Crystal record: WCo7 (Pmm2)

This crystal was built from FeCo7 (Pmm2; itself made from Co by substitution) by replacing Fe by W.

Structure relaxed by PBE in the program VASP. Also run on that structure: r2SCAN (GPAW). Relaxed separately: the machine-learned potential MACE-MPA-0.

Computing times, on virtual CPUs of a shared server
Method | k-points | One run
PBE (VASP) | 14×9×4 | not given
r2SCAN (GPAW) | 14×9×4 | 22 min on 8 CPUs
MACE-MPA-0 | n/a | under 1 s on 1 CPU
One run is the wall time to compute the 8-atom cell from scratch, at fixed geometry with those k-points, plus any analysis of its bands, orbitals and charges, which differs between methods.

The density of states is a broadened average over interpolated bands, and can be 20% or more from the value at the Fermi level itself. The spins were started parallel, and another order may lie lower.

Property | PBE | MACE-MPA-0 | r2SCAN
Formation energy (eV/atom) | 0.062 | 0.061 | n/a
Spin moment per atom (μB) | 1.08 | n/a | 1.38
Volume per atom (Å³) | 11.42 | 11.39 | n/a
Bulk modulus (GPa) | n/a | 218 | n/a
Density of states at E_F (states/eV per atom) | 1.06 | n/a | 0.87

It has no band gap in PBE, and the states at the Fermi level are mainly Co d. The force field EAM has no result, as it relaxes the crystal to another structure.

At 0 K, MACE-MPA-0 finds no imaginary vibration in a supercell of 64 atoms. In PBE it is unstable against its elements.

The crystal is orthorhombic (Pmm2). Its primitive cell in fractional coordinates:
a, b, c = 2.582, 4.063, 8.709 Å; α, β, γ = 90°, 90°, 90°
W 0 0 0.3326
Co 0.5 0 0.0743
Co 0 0.5 0.1583
Co 0.5 0.5 0.4242
Co 0.5 0 0.597
Co 0 0.5 0.666
Co 0 0 0.8351
Co 0.5 0.5 0.9124